Relaxed structures: Ti3Ge

One point defect at a time was put into Ti3Ge: Ti vacancy; Ge vacancy; Ti-on-Ge antisite. The perfect cell has 32 atoms. Its lattice was held, and the atoms relaxed.

Ti3Ge (Pm-3n), relaxed in r2SCAN+SOC:
{"group": "Pm-3n", "cell": {"a": 5.032}, "sites": [["Ge", "2a", 0, 0, 0], ["Ti", "6c", 0, 0.5, 0.25]]}

A neutral Ti vacancy in Ti3Ge (Pm-3n), 32-atom cell, relaxed in r2SCAN:
{"group": "I-4m2", "cell": {"a": 10.065, "c": 10.065}, "sites": [["Ge", "8i", 0, 0.2456, 0.6288], ["Ge", "8i", 0, 0.2568, 0.1261], ["Ti", "2b", 0, 0, 0.5], ["Ti", "2c", 0, 0.5, 0.25], ["Ti", "2d", 0, 0.5, 0.75], ["Ti", "4e", 0, 0, 0.2211], ["Ti", "4f", 0, 0.5, 0.5019], ["Ti", "16j", 0.1231, 0.2468, 0.3733], ["Ti", "16j", 0.1273, 0.2526, 0.8767]]}

A neutral Ti vacancy in Ti3Ge (Pm-3n), 32-atom cell, relaxed in PBEsol:
{"group": "I-4m2", "cell": {"a": 9.969, "c": 9.969}, "sites": [["Ge", "8i", 0, 0.2457, 0.6285], ["Ge", "8i", 0, 0.2565, 0.1261], ["Ti", "2b", 0, 0, 0.5], ["Ti", "2c", 0, 0.5, 0.25], ["Ti", "2d", 0, 0.5, 0.75], ["Ti", "4e", 0, 0, 0.2186], ["Ti", "4f", 0, 0.5, 0.5001], ["Ti", "16j", 0.123, 0.2467, 0.3732], ["Ti", "16j", 0.127, 0.2526, 0.877]]}

A neutral Ti vacancy in Ti3Ge (Pm-3n), 32-atom cell, relaxed in r2SCAN+SOC:
{"group": "I-4m2", "cell": {"a": 10.063, "c": 10.063}, "sites": [["Ge", "8i", 0, 0.2456, 0.6289], ["Ge", "8i", 0, 0.2569, 0.126], ["Ti", "2b", 0, 0, 0.5], ["Ti", "2c", 0, 0.5, 0.25], ["Ti", "2d", 0, 0.5, 0.75], ["Ti", "4e", 0, 0, 0.2208], ["Ti", "4f", 0, 0.5, 0.5022], ["Ti", "16j", 0.123, 0.2469, 0.3732], ["Ti", "16j", 0.1274, 0.2525, 0.8767]]}

A neutral Ge vacancy in Ti3Ge (Pm-3n), 32-atom cell, relaxed in r2SCAN:
{"group": "Im-3", "cell": {"a": 10.065}, "sites": [["Ge", "6b", 0, 0, 0.5], ["Ge", "8c", 0.25, 0.25, 0.25], ["Ti", "24g", 0, 0.2507, 0.3727], ["Ti", "24g", 0, 0.2542, 0.1229]]}

A neutral Ge vacancy in Ti3Ge (Pm-3n), 32-atom cell, relaxed in PBEsol:
{"group": "Im-3", "cell": {"a": 9.969}, "sites": [["Ge", "6b", 0, 0, 0.5], ["Ge", "8c", 0.25, 0.25, 0.25], ["Ti", "24g", 0, 0.2506, 0.373], ["Ti", "24g", 0, 0.2529, 0.1231]]}

A neutral Ge vacancy in Ti3Ge (Pm-3n), 32-atom cell, relaxed in r2SCAN+SOC:
{"group": "Im-3", "cell": {"a": 10.063}, "sites": [["Ge", "6b", 0, 0, 0.5], ["Ge", "8c", 0.25, 0.25, 0.25], ["Ti", "24g", 0, 0.2509, 0.3726], ["Ti", "24g", 0, 0.2543, 0.1227]]}

A neutral Ti-on-Ge antisite in Ti3Ge (Pm-3n), 32-atom cell, relaxed in r2SCAN:
{"group": "Im-3", "cell": {"a": 10.065}, "sites": [["Ge", "6b", 0, 0, 0.5], ["Ge", "8c", 0.25, 0.25, 0.25], ["Ti", "2a", 0, 0, 0], ["Ti", "24g", 0, 0.2463, 0.1299], ["Ti", "24g", 0, 0.2509, 0.3797]]}

A neutral Ti-on-Ge antisite in Ti3Ge (Pm-3n), 32-atom cell, relaxed in PBEsol:
{"group": "Im-3", "cell": {"a": 9.969}, "sites": [["Ge", "6b", 0, 0, 0.5], ["Ge", "8c", 0.25, 0.25, 0.25], ["Ti", "2a", 0, 0, 0], ["Ti", "24g", 0, 0.2472, 0.1294], ["Ti", "24g", 0, 0.2508, 0.3791]]}

A neutral Ti-on-Ge antisite in Ti3Ge (Pm-3n), 32-atom cell, relaxed in r2SCAN+SOC:
{"group": "Im-3", "cell": {"a": 10.063}, "sites": [["Ge", "6b", 0, 0, 0.5], ["Ge", "8c", 0.25, 0.25, 0.25], ["Ti", "2a", 0, 0, 0], ["Ti", "24g", 0, 0.2462, 0.1301], ["Ti", "24g", 0, 0.2509, 0.3798]]}
